Relaxed structures: BiSbTe3

In a sheet of BiSbTe3, a fraction x of the Te atoms was replaced by Se. Every composition used one cell of 10 atoms with 6 of these sites, and the atoms and the in-plane lattice relaxed.

A sheet of BiSbTe3, relaxed in r2SCAN (VASP):
10
Lattice="0 7.5369 0 -4.3448 0 0 0 0 20.4844" pbc="T T F"
Te 0 2.514 6.51
Te -2.172 6.283 6.51
Bi -2.172 1.253 8.252
Bi 0 5.021 8.252
Te 0 0.002 10.341
Te -2.172 3.77 10.341
Sb 0 2.514 12.31
Sb -2.172 6.282 12.31
Te -2.172 1.254 13.971
Te 0 5.023 13.971

A sheet of BiSbTe2Se, relaxed in r2SCAN (VASP):
10
Lattice="0 7.3811 0 -4.2645 0 0 0 0 20.3892" pbc="T T F"
Te 0 2.454 6.381
Se -2.132 6.147 6.662
Bi -2.132 1.201 8.168
Bi 0 4.937 8.155
Te 0 0 10.29
Te -2.132 3.688 10.297
Sb 0 2.422 12.259
Sb -2.132 6.208 12.345
Se -2.132 1.226 13.718
Te 0 4.932 14.005

A sheet of BiSbTe2Se, relaxed in PBEsol (VASP):
10
Lattice="0 7.294 0 -4.212 0 0 0 0 20.3892" pbc="T T F"
Te 0 2.429 6.396
Se -2.106 6.074 6.669
Bi -2.106 1.185 8.183
Bi 0 4.88 8.189
Te 0 0 10.289
Te -2.106 3.649 10.302
Sb 0 2.398 12.261
Sb -2.106 6.126 12.297
Se -2.106 1.215 13.714
Te 0 4.867 13.979

A sheet of Bi2Sb2Te3Se3, relaxed in r2SCAN (VASP):
10
Lattice="0 7.2788 0 -4.2198 0 0 0 0 20.251" pbc="T T F"
Te -2.11 6.061 6.298
Se 0 2.38 6.721
Bi 0 4.852 8.122
Bi -2.11 1.153 8.231
Te -2.11 3.642 10.213
Se 0 7.257 10.219
Sb -2.11 6.101 12.051
Sb 0 2.467 12.245
Se 0 4.886 13.538
Te -2.11 1.234 13.944

A sheet of Bi2Sb2Te3Se3, relaxed in PBEsol (VASP):
10
Lattice="0 7.1921 0 -4.1694 0 0 0 0 20.251" pbc="T T F"
Te -2.085 5.997 6.307
Se 0 2.353 6.733
Bi 0 4.802 8.136
Bi -2.085 1.137 8.268
Te -2.085 3.601 10.21
Se 0 7.189 10.234
Sb -2.085 6.033 12.062
Sb 0 2.41 12.184
Se 0 4.825 13.53
Te -2.085 1.209 13.919

A sheet of Bi2Sb2TeSe5, relaxed in r2SCAN (VASP):
10
Lattice="0 7.1648 0 -4.1385 0 0 0 0 20.1128" pbc="T T F"
Se -2.069 5.979 6.443
Se 0 2.357 6.58
Bi 0 4.804 8.012
Bi -2.069 1.132 8.139
Te -2.069 3.587 10.147
Se 0 0.001 10.158
Sb -2.069 6.028 12.07
Sb 0 2.364 12.15
Se 0 4.799 13.54
Se -2.069 1.192 13.646
